Relaxed structures: GaAl5As6

One point defect at a time was put into GaAl5As6: Al vacancy (site 3 of 3); As vacancy (next to 3 Al and 1 Ga); As interstitial. The perfect cell has 24 atoms. Its lattice was held, and the atoms relaxed.

GaAl5As6 (P2), relaxed in r2SCAN (VASP):
{"group": "P2", "cell": {"a": 5.675, "b": 5.675, "c": 8.974, "beta": 108.43}, "sites": [["Al", "1c", 0.5, 0.5, 0], ["Al", "2e", 0.1665, 0.5, 0.3332], ["Al", "2e", 0.3334, 0, 0.6666], ["As", "1b", 0, 0.2503, 0.5], ["As", "1d", 0.5, 0.7496, 0.5], ["As", "2e", 0.1669, 0.7497, 0.833], ["As", "2e", 0.3339, 0.2504, 0.167], ["Ga", "1a", 0, 0.0001, 0]]}

GaAl5As6 (started in P2), relaxed in PBEsol (VASP) (doubtful: it relaxed to a cell whose proportions differ from the given one's by over 8%):
{"group": "C222", "cell": {"a": 5.679, "b": 17.036, "c": 5.679}, "sites": [["Al", "2c", 0, 0.5, 0.5], ["Al", "4g", 0, 0.3333, 0], ["Al", "4h", 0, 0.1665, 0.5], ["As", "4k", 0.25, 0.25, 0.2505], ["As", "8l", 0.25, 0.4167, 0.7502], ["Ga", "2a", 0, 0, 0]]}

A neutral Al vacancy (site 3 of 3) in GaAl5As6 (P2), 24-atom cell, relaxed in r2SCAN (VASP):
23
Lattice="5.6754 0 5.6749 -5.6754 0 5.6749 2.8377 -8.5136 0" pbc="T T T"
As 1.41 -7.073 1.439
As 1.402 -1.369 1.397
Al 0.02 -2.811 2.821
Al -2.838 0 2.844
Al 2.864 -5.702 2.863
As 4.257 -7.177 4.254
As -1.399 -7.061 4.252
As 1.438 -4.235 4.255
As -1.439 -1.453 4.252
As 4.257 -1.337 4.254
Ga -2.84 -8.446 5.671
Al 0.026 -5.674 5.694
Al 5.65 -5.716 5.656
Al -2.864 -2.84 5.694
Al 2.863 -2.797 5.656
Ga 0.002 -0.068 5.671
As 1.435 -7.144 7.072
As -1.419 -4.257 7.109
As 4.257 -4.257 7.082
As 1.428 -1.44 7.113
Al 2.818 -5.703 8.495
Al -0.026 -2.812 8.538
As 1.399 -4.279 9.929

A neutral Al vacancy (site 3 of 3) in GaAl5As6 (P2), 24-atom cell, relaxed in PBEsol (VASP) (doubtful: it relaxed to a cell whose proportions differ from the given one's by over 8%):
23
Lattice="5.6788 0 5.6786 -5.6788 0 5.6786 2.8394 -8.5179 0" pbc="T T T"
As 1.419 -7.085 1.431
As 1.467 -1.3 1.472
Al 0.043 -2.82 2.819
Al -2.839 0 2.846
Al 2.893 -5.733 2.868
As 4.337 -7.26 4.188
As 4.181 -1.258 4.188
As -1.415 -7.068 4.26
As 1.45 -4.269 4.267
As -1.424 -1.45 4.26
Al 5.652 -5.736 5.637
Al 2.866 -2.781 5.637
Ga -2.845 -8.49 5.674
Al 0.029 -5.703 5.72
Al -2.868 -2.815 5.72
Ga 0.006 -0.028 5.674
As -1.42 -4.259 7.114
As 4.259 -4.259 7.067
As 1.42 -1.433 7.11
As 1.372 -7.218 7.15
Al 2.797 -5.697 8.498
Al -0.053 -2.785 8.546
As 1.389 -4.249 9.945

A neutral As vacancy (next to 3 Al and 1 Ga) in GaAl5As6 (P2), 24-atom cell, relaxed in r2SCAN (VASP):
23
Lattice="5.6754 0 5.6749 -5.6754 0 5.6749 2.8377 -8.5136 0" pbc="T T T"
As 1.425 -7.106 1.424
As 1.413 -1.469 1.397
Al 2.835 -5.649 2.857
Al 0.035 -2.873 2.927
As 4.171 -1.348 4.094
As 4.251 -7.091 4.217
As -1.362 -7.176 4.316
As -1.419 -1.404 4.26
As 1.363 -4.402 4.387
Al 2.754 -2.77 5.597
Ga 5.603 -0.074 5.639
Ga 2.636 -8.262 5.74
Al 5.679 -5.726 5.654
Al -2.787 -2.873 5.664
Al 0.164 -6.073 5.99
As 4.278 -4.198 7.026
As 1.334 -1.343 7.029
As -1.365 -4.345 7.069
Al -0.03 -8.304 8.261
Al -0.021 -2.815 8.443
Al 2.828 -0.054 8.467
Al 3.13 -5.46 8.741
As 1.393 -4.254 9.907

A neutral As vacancy (next to 3 Al and 1 Ga) in GaAl5As6 (P2), 24-atom cell, relaxed in PBEsol (VASP) (doubtful: it relaxed to a cell whose proportions differ from the given one's by over 8%):
23
Lattice="5.6788 0 5.6786 -5.6788 0 5.6786 2.8394 -8.5179 0" pbc="T T T"
As 1.434 -7.111 1.427
As 1.421 -1.476 1.401
Al 2.847 -5.642 2.856
Al 0.038 -2.88 2.941
As 4.168 -1.342 4.09
As 4.244 -7.106 4.223
As -1.346 -7.185 4.341
As -1.426 -1.398 4.264
As 1.357 -4.421 4.402
Al 2.734 -2.753 5.593
Ga 5.608 -0.082 5.643
Ga 2.585 -8.229 5.741
Al 5.676 -5.733 5.661
Al -2.778 -2.89 5.667
Al 0.222 -6.131 6.02
As 4.275 -4.18 7.023
As 1.297 -1.311 7.013
As -1.335 -4.374 7.055
Al -0.017 -8.296 8.253
Al -0.025 -2.814 8.44
Al 2.819 -0.055 8.462
Al 3.149 -5.453 8.761
As 1.384 -4.255 9.912

A neutral As interstitial in GaAl5As6 (P2), 24-atom cell, relaxed in r2SCAN (VASP):
25
Lattice="5.6754 0 5.6749 -5.6754 0 5.6749 2.8377 -8.5136 0" pbc="T T T"
As 1.574 -7.344 1.396
As 1.593 -1.459 1.438
Al 2.828 -5.716 2.754
Al 0.089 -2.851 2.81
As 4.213 -7.197 4.148
As -1.337 -7.214 4.225
As 1.437 -4.328 4.217
As -1.363 -1.458 4.245
As 4.281 -1.487 4.25
Al 5.915 -6.178 5.468
Ga 2.771 -8.492 5.645
Al -0.003 -5.701 5.625
Al -2.8 -2.896 5.619
Al 2.72 -2.804 5.633
Ga -5.521 -0.189 5.656
As 5.623 -4.073 6.327
As 1.374 -7.108 7.045
As -1.426 -4.323 7.03
As 1.318 -1.37 7.029
As 3.559 -3.875 7.621
Al -0.032 -2.876 8.426
Al 2.827 -5.933 8.521
Al 2.874 -0.135 8.458
Al -2.764 -0.03 8.495
As 1.466 -4.287 9.79

A neutral As interstitial in GaAl5As6 (P2), 24-atom cell, relaxed in PBEsol (VASP):
25
Lattice="5.6788 0 5.6786 -5.6788 0 5.6786 2.8394 -8.5179 0" pbc="T T T"
As 1.54 -7.446 1.251
As 1.574 -1.503 1.465
Al 2.576 -5.655 2.593
Al 0.026 -2.688 2.977
As 4.022 -7.16 4.03
As -1.328 -7.192 4.209
As 4.28 -1.469 4.235
As 1.397 -4.283 4.256
As -1.439 -1.355 4.365
Al 5.911 -6.319 5.205
Al 0.011 -5.726 5.647
Al 2.754 -2.787 5.623
Ga -5.459 -0.238 5.611
Ga 2.796 -8.444 5.71
Al -2.813 -2.913 5.656
As 6.015 -4.459 6.621
As -1.447 -4.366 7.031
As 1.407 -7.066 7.125
As 1.323 -1.413 7.053
As 3.844 -3.848 7.515
Al -0.091 -2.889 8.42
Al 2.867 -0.123 8.446
Al 0.022 -8.512 8.524
Al 2.857 -5.804 8.572
As 1.429 -4.235 9.826
